Relaxed structures: Mg3ZnO4

One point defect at a time was put into Mg3ZnO4: O vacancy (next to 4 Mg and 2 Zn); Mg vacancy (site 1 of 2). The perfect cell has 32 atoms. Its lattice was held, and the atoms relaxed.

A neutral O vacancy (next to 4 Mg and 2 Zn) in Mg3ZnO4 (Cmmm), 32-atom cell, relaxed in PBE:
{"group": "Fmm2", "cell": {"a": 6.05, "b": 17.09, "c": 12.077}, "sites": [["Mg", "8b", 0.25, 0.25, 0.2526], ["Mg", "8c", 0, 0.1211, 0.8744], ["Mg", "8c", 0, 0.1242, 0.6273], ["Mg", "8c", 0, 0.1249, 0.3757], ["Mg", "8c", 0, 0.1307, 0.1257], ["Mg", "8d", 0.2444, 0, 0.4943], ["O", "4a", 0, 0, 0.3808], ["O", "4a", 0, 0, 0.6235], ["O", "4a", 0, 0, 0.8843], ["O", "8c", 0, 0.2487, 0.629], ["O", "8c", 0, 0.2499, 0.8747], ["O", "16e", 0.2486, 0.1229, 0.0027], ["O", "16e", 0.2494, 0.1276, 0.2516], ["Zn", "8b", 0.25, 0.25, 0.5], ["Zn", "8d", 0.2142, 0, 0.2321]]}

A neutral Mg vacancy (site 1 of 2) in Mg3ZnO4 (Cmmm), 32-atom cell, spin-polarized, relaxed in PBE:
{"group": "C2/m", "cell": {"a": 12.077, "b": 6.05, "c": 10.463, "beta": 125.25}, "sites": [["Mg", "2a", 0, 0, 0], ["Mg", "2b", 0, 0.5, 0], ["Mg", "2c", 0, 0, 0.5], ["Mg", "4i", 0.2418, 0.5, 0.5005], ["Mg", "4i", 0.2471, 0, 0.9946], ["Mg", "8j", 0.243, 0.2553, 0.7426], ["O", "4i", 0.1273, 0.5, 0.2498], ["O", "4i", 0.1274, 0, 0.7488], ["O", "4i", 0.1296, 0, 0.2485], ["O", "4i", 0.1348, 0.5, 0.7674], ["O", "8j", 0.1243, 0.2497, 0], ["O", "8j", 0.1311, 0.2345, 0.4991], ["Zn", "8j", 0.0013, 0.2571, 0.2584]]}
